Relaxed structures: Zr2CuGe4

Films of Zr2CuGe4 with (001) faces were cut to different thicknesses. Each has the bulk's composition, and bare surfaces. The in-plane lattice was held at the bulk's, and all atoms relaxed.

Zr2CuGe4 (Cmcm), relaxed in PBEsol:
{"group": "Cmcm", "cell": {"a": 3.773, "b": 33.08, "c": 3.764}, "sites": [["Cu", "4c", 0, 0.25, 0.25], ["Ge", "4c", 0, 0.1133, 0.25], ["Ge", "4c", 0, 0.2026, 0.75], ["Ge", "4c", 0, 0.387, 0.25], ["Ge", "4c", 0, 0.4728, 0.75], ["Zr", "4c", 0, 0.0471, 0.75], ["Zr", "4c", 0, 0.3219, 0.75]]}

The (001) surface of Zr2CuGe4 (Cmcm), 3.8 Å film, relaxed in PBEsol:
14
Lattice="16.6472 0 0 -0.4277 3.7492 0 0 0 14.8821" pbc="T T F"
Cu 7.758 0.885 6.158
Ge 8.832 2.906 6.248
Ge 0.376 1.942 6.339
Ge 12.929 1.475 6.379
Zr 14.802 3.588 6.647
Ge 3.944 0.45 6.93
Zr 5.793 2.56 7.193
Zr 10.426 1.189 7.689
Ge 12.276 3.299 7.952
Zr 1.417 0.162 8.235
Ge 15.844 1.807 8.543
Ge 3.29 2.274 8.503
Ge 7.387 0.843 8.634
Cu 8.462 2.864 8.724

The (001) surface of Zr2CuGe4 (Cmcm), 5.6 Å film, relaxed in PBEsol:
21
Lattice="16.6472 0 0 -0.4277 3.7492 0 0 0 16.7643" pbc="T T F"
Ge 0.565 1.963 6.379
Ge 3.712 0.423 6.487
Ge 12.993 1.482 6.52
Zr 5.582 2.536 6.536
Zr 14.909 3.6 6.525
Ge 9.406 2.972 6.728
Cu 8.143 0.929 6.778
Zr 1.558 0.178 8.382
Ge 6.165 0.703 8.382
Zr 10.854 1.238 8.382
Ge 15.689 1.79 8.382
Ge 3.443 2.292 8.382
Cu 7.65 2.772 8.382
Ge 12.763 3.355 8.382
Cu 8.143 0.929 9.987
Ge 9.406 2.972 10.036
Ge 12.993 1.482 10.245
Zr 5.582 2.536 10.229
Zr 14.909 3.6 10.239
Ge 3.712 0.423 10.277
Ge 0.565 1.963 10.385

The (001) surface of Zr2CuGe4 (Cmcm), 5.6 Å film, relaxed in r2SCAN:
21
Lattice="16.9482 0.0243 0 -0.4299 3.7689 0 0 0 16.7643" pbc="T T F"
Ge 0.564 1.973 6.361
Ge 3.784 0.432 6.482
Ge 13.278 1.515 6.518
Zr 5.643 2.553 6.53
Zr 15.21 3.644 6.522
Cu 8.29 0.946 6.838
Ge 9.522 2.995 6.825
Zr 1.613 0.184 8.382
Ge 6.249 0.713 8.382
Zr 11.137 1.27 8.382
Ge 16.045 1.83 8.382
Ge 3.503 2.309 8.382
Cu 7.676 2.785 8.382
Ge 13.051 3.398 8.382
Cu 8.29 0.946 9.926
Ge 9.522 2.995 9.939
Ge 13.278 1.515 10.246
Zr 5.643 2.553 10.234
Zr 15.21 3.644 10.242
Ge 3.784 0.432 10.282
Ge 0.564 1.973 10.403

The (001) surface of Zr2CuGe4 (Cmcm), 7.5 Å film, relaxed in PBEsol:
28
Lattice="16.6472 0 0 -0.4277 3.7492 0 0 0 18.6464" pbc="T T F"
Ge 12.858 1.467 6.43
Ge 0.414 1.946 6.413
Ge 9.087 2.936 6.369
Ge 3.784 0.432 6.609
Zr 14.81 3.588 6.577
Cu 7.996 0.912 6.721
Zr 5.694 2.549 6.72
Zr 10.598 1.209 8.11
Ge 12.552 3.331 8.198
Zr 1.538 0.175 8.32
Ge 15.537 1.772 8.437
Ge 3.512 2.3 8.397
Cu 7.92 2.802 8.496
Ge 6.413 0.732 8.579
Ge 9.807 3.018 10.068
Cu 8.3 0.947 10.151
Ge 12.708 1.45 10.249
Ge 0.682 1.977 10.21
Zr 14.682 3.574 10.326
Ge 3.667 0.418 10.448
Zr 5.622 2.54 10.537
Zr 10.525 1.201 11.926
Cu 8.224 2.837 11.925
Ge 12.435 3.317 12.037
Zr 1.409 0.161 12.069
Ge 15.806 1.803 12.233
Ge 3.362 2.282 12.216
Ge 7.133 0.814 12.277

The (001) surface of Zr2CuGe4 (Cmcm), 7.5 Å film, relaxed in r2SCAN:
28
Lattice="16.9482 0.0243 0 -0.4299 3.7689 0 0 0 18.6464" pbc="T T F"
Ge 13.1 1.494 6.418
Ge 0.365 1.951 6.407
Ge 9.194 2.958 6.371
Ge 3.879 0.443 6.613
Zr 15.073 3.628 6.582
Zr 5.79 2.569 6.739
Cu 8.142 0.929 6.757
Zr 10.811 1.233 8.08
Ge 12.775 3.366 8.166
Zr 1.585 0.181 8.286
Ge 3.581 2.318 8.382
Ge 15.837 1.807 8.455
Cu 8.052 2.828 8.514
Ge 6.55 0.747 8.598
Ge 9.969 3.046 10.049
Cu 8.466 0.966 10.132
Ge 0.681 1.987 10.191
Ge 12.937 1.476 10.264
Zr 14.934 3.612 10.36
Ge 3.743 0.427 10.481
Zr 5.707 2.56 10.566
Zr 10.728 1.224 11.908
Cu 8.376 2.864 11.889
Ge 12.639 3.351 12.034
Zr 1.446 0.165 12.065
Ge 16.153 1.843 12.24
Ge 3.419 2.299 12.228
Ge 7.325 0.836 12.275

The (001) surface of Zr2CuGe4 (Cmcm), 9.4 Å film, relaxed in PBEsol:
35
Lattice="16.6472 0 0 -0.4277 3.7492 0 0 0 20.5285" pbc="T T F"
Ge 0.416 1.946 6.373
Ge 9.27 2.956 6.422
Ge 3.797 0.433 6.494
Ge 12.835 1.464 6.514
Cu 8.131 0.927 6.583
Zr 5.723 2.552 6.606
Zr 14.775 3.584 6.608
Zr 1.569 0.179 8.303
Zr 10.613 1.211 8.311
Ge 3.52 2.3 8.293
Ge 12.544 3.33 8.303
Ge 6.581 0.751 8.402
Ge 15.615 1.781 8.423
Cu 8.007 2.812 8.513
Ge 3.728 0.425 10.264
Cu 8.237 0.94 10.264
Ge 12.742 1.453 10.264
Ge 0.759 1.986 10.264
Zr 5.648 2.543 10.264
Ge 9.668 3.002 10.264
Zr 14.71 3.577 10.264
Cu 8.007 2.812 12.015
Ge 6.581 0.751 12.127
Ge 15.615 1.781 12.105
Zr 1.569 0.179 12.225
Zr 10.613 1.211 12.218
Ge 3.52 2.3 12.236
Ge 12.544 3.33 12.225
Cu 8.131 0.927 13.945
Zr 5.723 2.552 13.922
Zr 14.775 3.584 13.921
Ge 3.797 0.433 14.035
Ge 12.835 1.464 14.015
Ge 9.27 2.956 14.106
Ge 0.416 1.946 14.155

The (001) surface of Zr2CuGe4 (Cmcm), 9.4 Å film, relaxed in r2SCAN:
35
Lattice="16.9482 0.0243 0 -0.4299 3.7689 0 0 0 20.5285" pbc="T T F"
Ge 0.376 1.952 6.364
Ge 9.37 2.978 6.397
Ge 3.896 0.444 6.495
Ge 13.075 1.491 6.515
Cu 8.272 0.944 6.575
Zr 5.831 2.574 6.607
Zr 15.037 3.624 6.621
Zr 1.63 0.186 8.273
Zr 10.815 1.234 8.29
Ge 3.605 2.32 8.28
Ge 12.76 3.365 8.287
Ge 6.742 0.769 8.399
Ge 15.94 1.818 8.438
Cu 8.159 2.84 8.523
Ge 3.813 0.435 10.264
Cu 8.394 0.957 10.264
Ge 12.963 1.479 10.264
Ge 0.766 1.996 10.264
Zr 5.756 2.566 10.264
Ge 9.822 3.029 10.264
Zr 14.95 3.614 10.264
Cu 8.159 2.84 12.006
Ge 6.742 0.769 12.13
Ge 15.94 1.818 12.09
Zr 10.815 1.234 12.239
Ge 3.605 2.32 12.249
Ge 12.76 3.365 12.241
Zr 1.63 0.186 12.255
Zr 5.831 2.574 13.921
Zr 15.037 3.624 13.907
Ge 3.896 0.444 14.034
Cu 8.272 0.944 13.953
Ge 13.075 1.491 14.014
Ge 9.37 2.978 14.132
Ge 0.376 1.952 14.164
